Relaxed structures: Al4P3As

In Al4P3As, one Al atom in 16 was replaced by Ti or Ge. All runs used one cell of 32 atoms, in which the atoms and the lattice relaxed.

Ti substituting for Al in Al4P3As (I-42m), 1 in 16, spin-polarized, relaxed in r2SCAN (VASP):
32
Lattice="5.5395 5.5395 0 -5.5322 5.5322 -0.0039 0.0075 5.532 11.0684" pbc="T T T"
P 5.534 5.545 0.007
As 2.778 8.301 0.011
Al -1.333 4.184 1.393
Al -4.182 6.907 1.388
Al 1.356 6.872 1.393
Al -1.367 9.722 1.388
P -2.736 5.57 2.721
P -0.03 8.275 2.721
P 0.002 2.771 2.77
P 2.768 5.537 2.77
Al 1.417 4.122 4.129
Al -1.412 6.951 4.126
Al 4.126 6.953 4.13
Ti 1.435 9.643 4.105
As 0.005 5.535 5.535
P -2.765 8.304 5.532
P 2.8 8.279 5.585
As -0.001 11.079 5.559
Al -1.42 9.649 6.95
Al 1.43 12.499 6.95
Al 1.421 6.93 6.959
Al 4.149 9.658 6.959
P 0.002 8.295 8.295
P -2.763 11.055 8.32
P 2.783 11.077 8.295
P 0.024 13.842 8.32
Al 1.36 9.718 9.632
Al -1.346 6.886 9.663
Al -4.171 9.71 9.685
Al -1.342 12.421 9.659
As 2.765 8.314 11.044
P 0.019 11.06 11.045

Ti substituting for Al in Al4P3As (I-42m), 1 in 16, spin-polarized, relaxed in PBEsol (GPAW):
32
Lattice="5.5415 5.5415 0 -5.5336 5.5336 -0.0036 0.0075 5.5339 11.066" pbc="T T T"
P 5.538 5.545 0.005
As 2.778 8.305 0.01
Al -1.334 4.185 1.397
Al -4.186 6.905 1.391
Al 1.356 6.876 1.397
Al -1.364 9.728 1.391
P -2.746 5.562 2.732
P -0.021 8.288 2.732
P 0.002 2.771 2.771
P 2.77 5.54 2.771
Al 1.419 4.123 4.126
Al -1.414 6.955 4.127
Al 4.126 6.957 4.128
Ti 1.441 9.642 4.097
As 0.005 5.537 5.534
P -2.766 8.308 5.531
As 0.015 11.068 5.541
P 2.788 8.295 5.574
Al -1.418 9.651 6.946
Al 1.432 12.501 6.946
Al 1.421 6.936 6.957
Al 4.146 9.662 6.957
P 0.002 8.3 8.295
P -2.761 11.061 8.314
P 2.783 11.081 8.295
P 0.022 13.844 8.314
Al 1.36 9.723 9.633
Al -1.345 6.887 9.66
Al -4.172 9.714 9.676
Al -1.34 12.423 9.656
As 2.768 8.315 11.046
P 0.018 11.065 11.047

Ge substituting for Al in Al4P3As (I-42m), 1 in 16, relaxed in r2SCAN (VASP):
32
Lattice="5.5495 5.5495 0 -5.5262 5.5262 -0.0023 0.0139 5.5356 10.9988" pbc="T T T"
As 2.784 8.315 0.014
P 0.026 11.073 0.011
Al -1.332 4.187 1.394
Al -4.167 6.894 1.392
Al 1.363 6.882 1.394
Al -1.344 9.716 1.392
P 0.01 2.774 2.75
P 2.776 5.539 2.75
P -2.713 5.579 2.741
P -0.029 8.262 2.741
Al 1.424 4.125 4.101
Al -1.401 6.951 4.126
Al 4.135 6.964 4.071
Ge 1.437 9.662 4.068
As 0.015 5.535 5.505
P -2.754 8.304 5.503
P 2.805 8.294 5.51
As 0.003 11.096 5.515
Al 1.427 6.949 6.901
Al -1.4 9.641 6.904
Al 4.15 9.672 6.901
Al 1.458 12.499 6.904
P -2.743 11.066 8.247
P 0.033 13.842 8.247
P 0.017 8.3 8.251
P 2.799 11.082 8.251
Al -1.336 6.886 9.609
Al -4.162 9.711 9.601
Al 1.375 9.724 9.585
Al -1.324 12.423 9.591
As 2.787 8.312 10.989
P 0.027 11.072 10.988

Ge substituting for Al in Al4P3As (I-42m), 1 in 16, relaxed in PBEsol (GPAW):
32
Lattice="5.564 5.564 0 -5.5275 5.5275 -0.0015 0.0197 5.5443 10.9776" pbc="T T T"
As 2.793 8.335 0.012
P 0.044 11.084 0.011
Al -1.33 4.191 1.392
Al -4.167 6.894 1.391
Al 1.373 6.894 1.392
Al -1.33 9.731 1.391
P 0.013 2.778 2.745
P 2.786 5.551 2.745
P -2.715 5.578 2.75
P -0.014 8.279 2.75
Ge 1.451 9.677 4.048
Al 1.432 4.132 4.09
Al -1.397 6.961 4.127
Al 4.147 6.981 4.058
As 0.022 5.542 5.497
P -2.751 8.315 5.495
P 2.803 8.325 5.491
As 0.03 11.098 5.501
Al 1.431 6.97 6.886
Al -1.387 9.645 6.89
Al 4.158 9.698 6.886
Al 1.483 12.515 6.89
P 0.026 8.312 8.246
P -2.73 11.085 8.22
P 2.816 11.102 8.246
P 0.043 13.858 8.22
Al -1.329 6.893 9.597
Al -4.158 9.722 9.564
Al 1.388 9.74 9.574
Al -1.31 12.438 9.567
P 0.037 11.091 10.973
As -2.722 13.85 10.973
